Relaxed structures: InN

In InN, a fraction x of the N atoms was replaced by As. Every composition used one cell of 8 atoms with 4 of these sites, and the atoms and the lattice relaxed.

InN (Fm-3m), relaxed in rev-vdW-DF2 (VASP):
{"group": "Fm-3m", "cell": {"a": 4.683}, "sites": [["In", "4a", 0, 0, 0], ["N", "4b", 0, 0, 0.5]]}

In4AsN3 (Pm-3m), unstable to distortion according to a learned potential, relaxed in r2SCAN (our DFT code):
{"group": "Pm-3m", "cell": {"a": 4.978}, "sites": [["As", "1b", 0.5, 0.5, 0.5], ["In", "1a", 0, 0, 0], ["In", "3c", 0, 0.5, 0.5], ["N", "3d", 0, 0, 0.5]]}

In4AsN3 (Pm-3m), unstable to distortion according to a learned potential, relaxed in rev-vdW-DF2 (VASP):
{"group": "Pm-3m", "cell": {"a": 5.017}, "sites": [["As", "1b", 0.5, 0.5, 0.5], ["In", "1a", 0, 0, 0], ["In", "3c", 0, 0.5, 0.5], ["N", "3d", 0, 0, 0.5]]}

In4AsN3 (Pm-3m), unstable to distortion according to a learned potential, relaxed in HSE06 (our DFT code):
{"group": "Pm-3m", "cell": {"a": 4.958}, "sites": [["As", "1b", 0.5, 0.5, 0.5], ["In", "1a", 0, 0, 0], ["In", "3c", 0, 0.5, 0.5], ["N", "3d", 0, 0, 0.5]]}

In4AsN3 (Pm-3m), unstable to distortion according to a learned potential, relaxed in HISS (our DFT code):
{"group": "Pm-3m", "cell": {"a": 4.917}, "sites": [["As", "1b", 0.5, 0.5, 0.5], ["In", "1a", 0, 0, 0], ["In", "3c", 0, 0.5, 0.5], ["N", "3d", 0, 0, 0.5]]}

In2AsN (P4/mmm), relaxed in r2SCAN (our DFT code):
{"group": "P4/mmm", "cell": {"a": 3.723, "c": 5.234}, "sites": [["As", "1c", 0.5, 0.5, 0], ["In", "1a", 0, 0, 0], ["In", "1d", 0.5, 0.5, 0.5], ["N", "1b", 0, 0, 0.5]]}

In2AsN (P4/mmm), relaxed in rev-vdW-DF2 (VASP):
{"group": "P4/mmm", "cell": {"a": 3.753, "c": 5.285}, "sites": [["As", "1c", 0.5, 0.5, 0], ["In", "1a", 0, 0, 0], ["In", "1d", 0.5, 0.5, 0.5], ["N", "1b", 0, 0, 0.5]]}

In2AsN (P4/mmm), relaxed in LAK (VASP):
{"group": "P4/mmm", "cell": {"a": 3.776, "c": 5.303}, "sites": [["As", "1c", 0.5, 0.5, 0], ["In", "1a", 0, 0, 0], ["In", "1d", 0.5, 0.5, 0.5], ["N", "1b", 0, 0, 0.5]]}

In2AsN (P4/mmm), relaxed in HSE06 (our DFT code):
{"group": "P4/mmm", "cell": {"a": 3.714, "c": 5.206}, "sites": [["As", "1c", 0.5, 0.5, 0], ["In", "1a", 0, 0, 0], ["In", "1d", 0.5, 0.5, 0.5], ["N", "1b", 0, 0, 0.5]]}

In2AsN (P4/mmm), relaxed in HISS (our DFT code):
{"group": "P4/mmm", "cell": {"a": 3.683, "c": 5.169}, "sites": [["As", "1c", 0.5, 0.5, 0], ["In", "1a", 0, 0, 0], ["In", "1d", 0.5, 0.5, 0.5], ["N", "1b", 0, 0, 0.5]]}

In2AsN (P4/mmm), relaxed in optB88-vdW (CP2K):
{"group": "P4/mmm", "cell": {"a": 3.803, "c": 5.348}, "sites": [["As", "1c", 0.5, 0.5, 0], ["In", "1a", 0, 0, 0], ["In", "1d", 0.5, 0.5, 0.5], ["N", "1b", 0, 0, 0.5]]}

In4As3N (Pm-3m), unstable to distortion according to a learned potential, relaxed in r2SCAN (our DFT code):
{"group": "Pm-3m", "cell": {"a": 5.491}, "sites": [["As", "3c", 0, 0.5, 0.5], ["In", "1b", 0.5, 0.5, 0.5], ["In", "3d", 0, 0, 0.5], ["N", "1a", 0, 0, 0]]}

In4As3N (Pm-3m), unstable to distortion according to a learned potential, relaxed in rev-vdW-DF2 (VASP):
{"group": "Pm-3m", "cell": {"a": 5.533}, "sites": [["As", "3c", 0, 0.5, 0.5], ["In", "1b", 0.5, 0.5, 0.5], ["In", "3d", 0, 0, 0.5], ["N", "1a", 0, 0, 0]]}

In4As3N (Pm-3m), unstable to distortion according to a learned potential, relaxed in HSE06 (our DFT code):
{"group": "Pm-3m", "cell": {"a": 5.481}, "sites": [["As", "3c", 0, 0.5, 0.5], ["In", "1b", 0.5, 0.5, 0.5], ["In", "3d", 0, 0, 0.5], ["N", "1a", 0, 0, 0]]}

In4As3N (Pm-3m), unstable to distortion according to a learned potential, relaxed in HISS (our DFT code):
{"group": "Pm-3m", "cell": {"a": 5.442}, "sites": [["As", "3c", 0, 0.5, 0.5], ["In", "1b", 0.5, 0.5, 0.5], ["In", "3d", 0, 0, 0.5], ["N", "1a", 0, 0, 0]]}

InAs (Fm-3m), relaxed in rev-vdW-DF2 (VASP):
{"group": "Fm-3m", "cell": {"a": 5.722}, "sites": [["As", "4b", 0, 0, 0.5], ["In", "4a", 0, 0, 0]]}
